Relaxed structures: NbRh2Al3

In NbRh2Al3, every Nb atom was replaced by Mo, Ta or W. Each began in the structure of NbRh2Al3, and the atoms and the lattice relaxed within its symmetry.

NbRh2Al3 (P4/mmm), relaxed in optPBE-vdW (VASP):
{"group": "P4/mmm", "cell": {"a": 2.974, "c": 9.97}, "sites": [["Al", "1d", 0.5, 0.5, 0.5], ["Al", "2h", 0.5, 0.5, 0.1958], ["Nb", "1a", 0, 0, 0], ["Rh", "2g", 0, 0, 0.3466]]}

MoRh2Al3 (P4/mmm), unstable to distortion according to a learned potential, relaxed in r2SCAN (our DFT code):
{"group": "P4/mmm", "cell": {"a": 2.943, "c": 9.587}, "sites": [["Al", "1d", 0.5, 0.5, 0.5], ["Al", "2h", 0.5, 0.5, 0.1875], ["Mo", "1a", 0, 0, 0], ["Rh", "2g", 0, 0, 0.3424]]}

MoRh2Al3 (P4/mmm), unstable to distortion according to a learned potential, relaxed in PBEsol (our DFT code):
{"group": "P4/mmm", "cell": {"a": 2.942, "c": 9.513}, "sites": [["Al", "1d", 0.5, 0.5, 0.5], ["Al", "2h", 0.5, 0.5, 0.1853], ["Mo", "1a", 0, 0, 0], ["Rh", "2g", 0, 0, 0.3418]]}

MoRh2Al3 (P4/mmm), unstable to distortion according to a learned potential, relaxed in optPBE-vdW (VASP):
{"group": "P4/mmm", "cell": {"a": 2.974, "c": 9.633}, "sites": [["Al", "1d", 0.5, 0.5, 0.5], ["Al", "2h", 0.5, 0.5, 0.1856], ["Mo", "1a", 0, 0, 0], ["Rh", "2g", 0, 0, 0.3418]]}

MoRh2Al3 (P4/mmm), unstable to distortion according to a learned potential, relaxed in HSE06 (our DFT code):
{"group": "P4/mmm", "cell": {"a": 2.927, "c": 9.61}, "sites": [["Al", "1d", 0.5, 0.5, 0.5], ["Al", "2h", 0.5, 0.5, 0.1886], ["Mo", "1a", 0, 0, 0], ["Rh", "2g", 0, 0, 0.3428]]}

TaRh2Al3 (P4/mmm), relaxed in PBEsol (our DFT code):
{"group": "P4/mmm", "cell": {"a": 2.931, "c": 9.917}, "sites": [["Al", "1d", 0.5, 0.5, 0.5], ["Al", "2h", 0.5, 0.5, 0.1963], ["Rh", "2g", 0, 0, 0.347], ["Ta", "1a", 0, 0, 0]]}

TaRh2Al3 (P4/mmm), relaxed in optPBE-vdW (VASP):
{"group": "P4/mmm", "cell": {"a": 2.963, "c": 10.032}, "sites": [["Al", "1d", 0.5, 0.5, 0.5], ["Al", "2h", 0.5, 0.5, 0.1962], ["Rh", "2g", 0, 0, 0.3468], ["Ta", "1a", 0, 0, 0]]}

TaRh2Al3 (P4/mmm), relaxed in HSE06 (our DFT code):
{"group": "P4/mmm", "cell": {"a": 2.934, "c": 9.909}, "sites": [["Al", "1d", 0.5, 0.5, 0.5], ["Al", "2h", 0.5, 0.5, 0.1964], ["Rh", "2g", 0, 0, 0.3479], ["Ta", "1a", 0, 0, 0]]}

WRh2Al3 (P4/mmm), unstable to distortion according to a learned potential, relaxed in optPBE-vdW (VASP):
{"group": "P4/mmm", "cell": {"a": 2.961, "c": 9.734}, "sites": [["Al", "1d", 0.5, 0.5, 0.5], ["Al", "2h", 0.5, 0.5, 0.1877], ["Rh", "2g", 0, 0, 0.3423], ["W", "1a", 0, 0, 0]]}

WRh2Al3 (P4/mmm), unstable to distortion according to a learned potential, relaxed in HSE06 (our DFT code):
{"group": "P4/mmm", "cell": {"a": 2.924, "c": 9.655}, "sites": [["Al", "1d", 0.5, 0.5, 0.5], ["Al", "2h", 0.5, 0.5, 0.1897], ["Rh", "2g", 0, 0, 0.3433], ["W", "1a", 0, 0, 0]]}
